Magnetic moments of Nd2FeCo17Si8 (Fmmm)

The starting structure is Materials Project mp-1220467.

Method
VASP relaxed the atoms and the lattice in PBE, with PBE PAW potentials (Si, Fe_pv, Co, Nd_3), a 520 eV cutoff, Gaussian smearing of 0.1 eV and 4×4×4 k-points along the computed cell's own vectors. The spins are collinear and spin–orbit coupling is left out, so no moment has an orbital part. An atom's moment is the part within a sphere round it, so the atoms' moments needn't add up to the cell's. In a test, such moments on V to Ni lay typically 0.2 to 0.4 μB from measured ordered moments. In a test, a search of spin orders like the one below ended with antiparallel spins for three in four known antiferromagnets, and with parallel ones for seven in eight ferromagnets.

Computing times, on virtual CPUs of a shared Intel Xeon server
Method | k-points | Work | Runs | Total CPU time
PBE (VASP) | 4×4×4 | 1 cell of 28 atoms, relaxed | 4 | 11 h
A total includes any relaxation, mostly from another method's geometry, and further runs for band edges, spin states, other properties or references, whose cells and meshes can differ.

The 4f electrons of Nd are frozen in the core, as in Nd³⁺, so no computed moment includes theirs. By Hund's rules the free ion has 3.27 μB, from spin and orbit together, and a crystal's field can lower that. The PBE formation energy is against the pure elements, each relaxed by the same method, and has no fitted corrections. In a test on known compounds, such values lay typically 0.05 eV per atom from measured enthalpies, and over 0.18 in one case of ten. It doesn't show whether the crystal is stable against other compounds.

Structure
The crystal is orthorhombic (Fmmm). Its 28-atom cell in JSON:
{"lattice_angstrom": [[0.0, 5.4733, 5.726], [5.4661, 0.0, 5.726], [5.4661, 5.4733, 0.0]], "species": ["Si", "Si", "Si", "Si", "Si", "Si", "Si", "Si", "Fe", "Co", "Co", "Co", "Co", "Co", "Co", "Co", "Co", "Co", "Co", "Co", "Co", "Co", "Co", "Co", "Co", "Co", "Nd", "Nd"], "fractional": [[0.2906, 0.952, 0.048], [0.952, 0.2906, 0.7094], [0.4523, 0.7903, 0.5477], [0.7903, 0.4523, 0.2097], [0.7094, 0.048, 0.952], [0.048, 0.7094, 0.2906], [0.5477, 0.2097, 0.4523], [0.2097, 0.5477, 0.7903], [0.0, 0.0, 0.0], [0.5509, 0.81, 0.19], [0.81, 0.5509, 0.4491], [0.309, 0.0501, 0.691], [0.0501, 0.309, 0.9499], [0.4491, 0.19, 0.81], [0.19, 0.4491, 0.5509], [0.691, 0.9499, 0.309], [0.9499, 0.691, 0.0501], [0.9309, 0.0691, 0.2992], [0.0691, 0.9309, 0.7008], [0.5696, 0.4304, 0.8004], [0.4304, 0.5696, 0.1996], [0.8004, 0.1996, 0.5696], [0.1996, 0.8004, 0.4304], [0.2992, 0.7008, 0.9309], [0.7008, 0.2992, 0.0691], [0.5, 0.5, 0.5], [0.25, 0.25, 0.25], [0.75, 0.75, 0.75]]}

Spin moments in μB, without the 4f electrons of Nd, in the same order of atoms:
PBE: −0.02 −0.02 −0.02 −0.02 −0.02 −0.02 −0.02 −0.02 0.30 0.27 0.27 0.04 0.04 0.27 0.27 0.04 0.04 0.84 0.84 0.91 0.91 0.91 0.91 0.84 0.84 0.37 −0.04 −0.04

Results
Property | Method and value
Net spin moment of the 28-atom cell, without the 4f electrons of Nd | PBE gives 8.26 μB
Formation energy | PBE gives −0.475 eV/atom
Volume | PBE gives 12.24 Å³ per atom

In PBE the state given has parallel spins, and no gap or one of under 0.1 eV. Its spins started with sizes of 3 μB on Fe and 2.5 μB on Co. The crystal was first relaxed from a start with parallel spins, and two other patterns of signs were then tried at that geometry. The first state is the one given. The nearest other had no atom with a moment of 0.1 μB or more, with a net moment of 0.01 μB for this cell, and lay 22 meV per atom of Co above it. An order that wasn't tried may lie lower. The relaxation kept the symmetry of the atoms and their starting spins. Any distortions of under 0.02 Å were then averaged out.